Computed properties of MgZn5S2Se2Te2 (C2)

This crystal was derived from Hg3SSeTe (Imm2; itself made from HgTe by substitution) by replacing Hg by Mg, then replacing 83.3% of the Mg by Zn in an ordered pattern.

How was it computed?
The geometry is from HSE06 (our DFT code, 420 eV cutoff) under symmetry constraints. Values from r2SCAN (our DFT code) and the machine-learned potential MACE-MPA-0 follow a separate relaxation.

Computing times, on virtual CPUs of a shared AMD EPYC server
Method | k-points | One run
HSE06 (our DFT code) | 3×3×3 | 75 s on 2 CPUs
r2SCAN (our DFT code) | 5×4×5 | 2.3 min on 1 CPU
mBEEF (VASP) | 5×4×5 | not given
MACE-MPA-0 | n/a | under 1 s on 1 CPU
One run is the wall time to compute the 12-atom cell from scratch, at fixed geometry with those k-points, plus any analysis of its bands, orbitals and charges, which differs between methods. Semilocal runs correct the energies, forces and stresses of HSE06 (our DFT code) for a coarse k-mesh, and a single run's time leaves them out.

Spin-orbit coupling is left out of the properties listed below, though the crystal holds Te. The formation energy's elemental references include the S8 molecule. The HSE06 k-mesh is coarse, which can put its gap about 0.05 eV off.

What does the calculation predict?
Property | HSE06 | r2SCAN | MACE-MPA-0
Band gap (eV) | 2.14 | 1.71 | n/a
Formation energy (eV/atom) | −0.878 | −0.869 | −0.731
Volume per atom (Å³) | 24.39 | 24.03 | 25.04
Bulk modulus (GPa) | n/a | n/a | 50

In HSE06 the gap is direct in this ordered cell. OptB88-vdW in the program VASP disagrees on the band gap, giving 1.07 eV. PBEsol in our DFT code disagrees on the band gap, giving 1.13 eV.

What is known of its stability?
At 0 K, HSE06 finds no imaginary vibration at the zone centre. Its HSE06 energy of mixing from Mg3SSeTe and Zn3SSeTe in the Imm2 structure is −8 meV/atom.

Where are the atoms?
The crystal is monoclinic (C2). Its primitive cell in extended XYZ format, in Å:
12
Lattice="4.1213 4.1127 0 4.1218 -4.1132 0 -2.0607 -2.0563 -8.6314" pbc="T T T"
S 0.06 -2.059 -4.271
S 4.062 -2.055 -4.271
Se 2.065 -0.047 -1.521
Se 6.178 0.046 -1.521
Te 2.053 0.011 -7.144
Te 2.069 -4.124 -7.144
Zn 0 0 -0.142
Zn 4.122 0 -0.121
Zn 2.061 -2.057 -2.967
Zn 4.122 0 -5.539
Zn 0 0 -5.524
Mg 2.061 2.056 -2.993